Crystal record: IrCr2O6 (P42/mnm)

The starting structure is that of ReCr2O6 (P42/mnm), with Re replaced by Ir.

Method
VASP relaxed the atoms and the lattice in PBE+U, with PBE PAW potentials (O, Cr_pv, Ir), a 520 eV cutoff, Gaussian smearing of 0.05 eV, U = 3.7 eV on Cr d and 5×5×3 k-points along the computed cell's own vectors. r2SCAN was run once at that geometry, with no U, from the same starting spins. Its potential for Cr has the 3p shell in the core. The spins are collinear and spin–orbit coupling is left out, so no moment has an orbital part. An atom's moment is the part within a sphere round it, so the atoms' moments needn't add up to the cell's. In a test, such moments on V to Ni lay typically 0.2 to 0.4 μB from measured ordered moments. In a test, a search of spin orders like the one below ended with antiparallel spins for three in four known antiferromagnets, and with parallel ones for seven in eight ferromagnets.

Computing times, on virtual CPUs of a shared Intel Xeon server
Method | k-points | Work | Runs | Total CPU time
PBE+U (VASP) | 5×5×3 | 1 cell of 18 atoms, relaxed | 5 | 69 min
r2SCAN (VASP) | 5×5×3 | 1 cell of 18 atoms, fixed geometry | 1 | 57 min
A total includes any relaxation, mostly from another method's geometry, and further runs for band edges, spin states, other properties or references, whose cells and meshes can differ.

In a metal, r2SCAN tends to overstate moments. The PBE+U formation energy is against the pure elements, each relaxed by the same method but with no U on Cr. It includes the fitted corrections of Wang et al. (2021) that the Materials Project uses: −0.687 eV for each O and −1.999 eV for each Cr. In a test on known compounds, such values lay typically 0.05 eV per atom from measured enthalpies, and over 0.18 in one case of ten. It doesn't show whether the crystal is stable against other compounds.

Structure
The crystal is tetragonal, P42/mnm (No. 136), with a = 4.558 Å, c = 9.191 Å. These and the sites are of the conventional cell, and the computed one has 18 atoms.

Element | Site | Position | Spin moment in PBE+U (μB) | Spin moment in r2SCAN (μB)
O | 8j | 0.3063, 0.3063, 0.3346 | −0.08 | −0.18
O | 4f | 0.2990, 0.2990, 0 | −0.04 | −0.17
Cr | 4e | 0, 0, 0.3337 | 2.82 | 2.54
Ir | 2a | 0, 0, 0 | −0.22 | −0.92

Results
Property | Method and value
Net spin moment of the 18-atom cell | PBE+U gives 10.23 μB, r2SCAN gives 6.10 μB
Formation energy | PBE+U gives −1.829 eV/atom
Volume | PBE+U gives 10.61 Å³ per atom

In PBE+U the state given has parallel spins, and no gap or one of under 0.1 eV. Its spins started with sizes of 4 μB on Cr and 1 μB on Ir. The crystal was first relaxed from a start with parallel spins, and two other patterns of signs were then tried at that geometry. The first state is the one given. The nearest other had antiparallel spins that cancel, and lay 17 meV per atom of Cr above it. An order that wasn't tried may lie lower. The relaxation kept the symmetry of the atoms and their starting spins. Any distortions of under 0.02 Å were then averaged out. r2SCAN reached another spin state than PBE+U did.